Sc5Ni (P63/mmc)

This crystal was derived from Ti5Ni (P63/mmc) by replacing Ti by Ta, then replacing Ta by Sc.

Method
PBEsol: plane-wave DFT (VASP), gave the structure
MACE-MPA-0: machine-learned potential, relaxed for itself

Computing times, on virtual CPUs of a shared Intel Xeon server
Method | k-points | One run
PBEsol (VASP) | 7×7×4 | not given
OFR2 (VASP) | 7×7×4 | not given
MACE-MPA-0 | n/a | under 1 s on 1 CPU
PBEsol+DMFT (w2dynamics) | 6×6×4 | 9.4 min on 8 CPUs
One run is the wall time to compute the 12-atom cell from scratch, at fixed geometry with those k-points, plus any analysis of its bands, orbitals and charges, which differs between methods. DMFT's k-points and times are for primitive cells, which can have fewer atoms, and one run covers its bands and all the iterations of its loop.

A machine-learned potential finds that this structure, once disturbed, distorts and gains at least 84 meV per atom. The properties listed below are for a state with no moment on Ni. Optical values are for the mean permittivity over polarisations, from direct transitions, broadened by 0.1 eV or more, and lack excitons, local fields and phonons. They have a k-mesh of their own (10×10×6), which can leave them a few per cent off. Free electrons have Gaussian fillings of 0.2 eV here, and an assumed damping of 0.1 eV. In tests on known metals, the reflectance of orange or red light was typically 5 points off, but up to 30 in coloured ones such as copper and gold. In tests on known crystals, the index and extinction at 193 nm were typically 0.1 off, and at times 0.6. The density of states is a broadened average over interpolated bands, and can be 20% or more from the value at the Fermi level itself.

Structure
data_Sc5Ni
_symmetry_space_group_name_H-M 'P63/mmc'
_symmetry_Int_Tables_number 194
_cell_length_a 6.078
_cell_length_b 6.078
_cell_length_c 7.972
_cell_angle_alpha 90
_cell_angle_beta 90
_cell_angle_gamma 120
loop_
_atom_site_label
_atom_site_fract_x
_atom_site_fract_y
_atom_site_fract_z
Sc1 0.3333 0.6667 0.069
Sc2 0.325 0.1625 0.25
Ni1 0 0 0

Properties
Property | PBEsol | MACE-MPA-0
Formation energy (eV/atom) | −0.002 | −0.031
Volume per atom (Å³) | 21.25 | 21.74
Reflectance at 589 nm (%) | 51.3 | n/a
Refractive index at 589 nm | 2.66 | n/a
Extinction coefficient at 193 nm | 1.66 | n/a
Bulk modulus (GPa) | n/a | 47
Density of states within 0.4 eV of E_F (states/eV per atom) | 1.68 | n/a

It has no band gap in PBEsol, and the states at the Fermi level are mainly Sc d. Dynamical mean-field theory (PBEsol+DMFT in w2dynamics; U = 8.5 eV and J = 0.93 eV on Ni d) describes the paramagnet at 600 K. Such results depend on U and J. The paramagnet is a Fermi liquid. It has a mass enhancement of 1.0 and no large unscreened d moment.

Stability
At 0 K, MACE-MPA-0 finds it unstable, with imaginary vibration at the zone centre (down to 42i cm⁻¹).